Relaxed structures: GaAlP2

In GaAlP2, one Al atom in 9 was replaced by Zn or Hg. All runs used one cell of 36 atoms, in which the atoms and the lattice relaxed.

Zn substituting for Al in GaAlP2 (P3m1), 1 in 9, relaxed in PBEsol (VASP):
{"group": "R3m", "cell": {"a": 11.506, "c": 19.038}, "sites": [["Al", "3a", 0, 0, 0.3887], ["Al", "3a", 0, 0, 0.7219], ["Al", "18c", 0.0025, 0.3344, 0.7216], ["Ga", "9b", 0.2199, 0.11, 0.2232], ["Ga", "9b", 0.2219, 0.4438, 0.2224], ["Ga", "9b", 0.222, 0.444, 0.5571], ["P", "3a", 0, 0, 0.1794], ["P", "3a", 0, 0, 0.5135], ["P", "3a", 0, 0, 0.8468], ["P", "9b", 0.2197, 0.1099, 0.0131], ["P", "9b", 0.2219, 0.4438, 0.0138], ["P", "9b", 0.222, 0.4441, 0.3464], ["P", "18c", 0.0008, 0.3335, 0.8466], ["Zn", "3a", 0, 0, 0.0567]]}

Hg substituting for Al in GaAlP2 (P3m1), 1 in 9, relaxed in PBEsol (VASP):
{"group": "R3m", "cell": {"a": 11.547, "c": 19.139}, "sites": [["Al", "3a", 0, 0, 0.3888], ["Al", "3a", 0, 0, 0.7219], ["Al", "18c", 0.0012, 0.3334, 0.722], ["Ga", "9b", 0.2212, 0.4423, 0.5543], ["Ga", "9b", 0.222, 0.4441, 0.8916], ["Ga", "9b", 0.222, 0.4441, 0.2223], ["Hg", "3a", 0, 0, 0.0588], ["P", "3a", 0, 0, 0.1875], ["P", "3a", 0, 0, 0.5136], ["P", "3a", 0, 0, 0.8467], ["P", "9b", 0.2175, 0.4349, 0.6762], ["P", "9b", 0.2215, 0.4431, 0.0149], ["P", "9b", 0.2221, 0.4442, 0.3463], ["P", "18c", 0.0017, 0.3348, 0.8463]]}
